Relaxed structures: La2Zn2In3

One point defect at a time was put into La2Zn2In3: In vacancy (6-fold site); La vacancy (12-fold site). The perfect cell has 28 atoms. Its lattice was held, and the atoms relaxed.

A neutral In vacancy (6-fold site) in La2Zn2In3 (P21/m), 28-atom cell, relaxed in r2SCAN:
27
Lattice="4.7341 -0.0017 7.4296 4.7341 -0.0017 -7.4296 -2.3707 10.2015 0" pbc="T T T"
La 4.735 3.336 -5.66
In 2.364 5.637 -5.586
La 2.367 9.276 -5.604
Zn 4.727 6.764 -4.719
In 2.375 1.304 -4.19
In 0.038 8.822 -3.255
In 4.69 8.898 -3.231
Zn 2.504 3.763 -3.125
La 4.72 1.086 -1.857
La 2.429 6.727 -1.857
Zn 2.504 3.763 -0.59
Zn 6.951 3.809 -0.592
In 0.038 8.822 -0.46
In 4.69 8.898 -0.484
Zn 0 6.248 0.263
In 2.375 1.304 0.475
In 7.095 1.351 0.451
Zn 4.727 6.764 1.004
La 4.735 3.336 1.945
In 2.364 5.637 1.872
La 2.367 9.276 1.889
In 2.361 1.353 3.263
Zn 4.735 6.247 3.452
Zn 2.217 3.811 4.307
La 4.754 0.885 5.572
In 4.727 4.367 5.572
La 2.306 6.78 5.572

A neutral In vacancy (6-fold site) in La2Zn2In3 (P21/m), 28-atom cell, relaxed in PBEsol:
27
Lattice="4.6808 -0.0018 7.3277 4.6808 -0.0018 -7.3277 -2.3442 10.0812 0" pbc="T T T"
La 4.684 3.295 -5.6
In 2.341 5.584 -5.497
La 2.342 9.172 -5.549
Zn 4.685 6.636 -4.602
In 2.352 1.289 -4.129
In 0.063 8.704 -3.222
In 4.611 8.8 -3.196
Zn 2.511 3.74 -3.097
La 4.663 1.077 -1.832
La 2.412 6.641 -1.832
Zn 2.511 3.74 -0.566
Zn 6.825 3.817 -0.566
In 4.611 8.8 -0.468
In 0.063 8.704 -0.442
Zn -0.007 6.148 0.255
In 7.017 1.357 0.426
In 2.352 1.289 0.465
Zn 4.685 6.636 0.938
In 2.341 5.584 1.833
La 4.684 3.295 1.936
La 2.342 9.172 1.885
In 2.336 1.358 3.238
Zn 4.673 6.146 3.408
Zn 2.144 3.818 4.23
La 4.708 0.836 5.496
In 4.665 4.27 5.496
La 2.271 6.723 5.496

A neutral La vacancy (12-fold site) in La2Zn2In3 (P21/m), 28-atom cell, relaxed in r2SCAN:
27
Lattice="4.7341 -0.0017 7.4296 4.7341 -0.0017 -7.4296 -2.3707 10.2015 0" pbc="T T T"
La 4.731 3.333 -5.595
In 2.361 5.635 -5.601
La 2.371 9.151 -5.56
In 2.383 1.29 -4.198
Zn 4.694 6.412 -4.235
Zn 2.377 3.798 -3.199
In 4.752 8.859 -3.232
La 4.713 1.12 -1.857
In 4.636 4.673 -1.857
Zn 7.093 3.774 -0.555
Zn 2.377 3.798 -0.516
In -0.018 8.856 -0.483
In 4.752 8.859 -0.483
In 2.383 1.29 0.483
In 7.088 1.302 0.46
Zn 0.021 6.426 0.544
Zn 4.694 6.412 0.52
La 2.371 9.151 1.846
La 4.731 3.333 1.88
In 2.361 5.635 1.886
Zn 4.755 6.424 3.171
In 2.354 1.304 3.255
In 4.716 8.855 4.197
Zn 2.359 3.776 4.27
La 4.753 0.991 5.572
In 4.824 4.618 5.572
La 2.368 6.84 5.572

A neutral La vacancy (12-fold site) in La2Zn2In3 (P21/m), 28-atom cell, relaxed in PBEsol:
27
Lattice="4.6808 -0.0018 7.3277 4.6808 -0.0018 -7.3277 -2.3442 10.0812 0" pbc="T T T"
La 4.68 3.285 -5.527
In 2.341 5.579 -5.543
La 2.34 9.072 -5.494
Zn 4.643 6.313 -4.181
In 2.355 1.286 -4.126
Zn 2.351 3.784 -3.176
In 4.686 8.74 -3.201
La 4.668 1.129 -1.832
In 4.582 4.624 -1.832
Zn 2.351 3.784 -0.488
Zn 6.998 3.759 -0.532
In -0.012 8.738 -0.462
In 4.686 8.74 -0.463
In 7.01 1.296 0.441
In 2.355 1.286 0.462
Zn 0.041 6.309 0.506
Zn 4.643 6.313 0.518
La 2.34 9.072 1.83
La 4.68 3.285 1.863
In 2.341 5.579 1.879
In 2.329 1.298 3.223
Zn 4.722 6.307 3.157
In 4.668 8.736 4.126
Zn 2.317 3.76 4.196
La 4.699 0.943 5.496
In 4.755 4.529 5.496
La 2.342 6.767 5.496
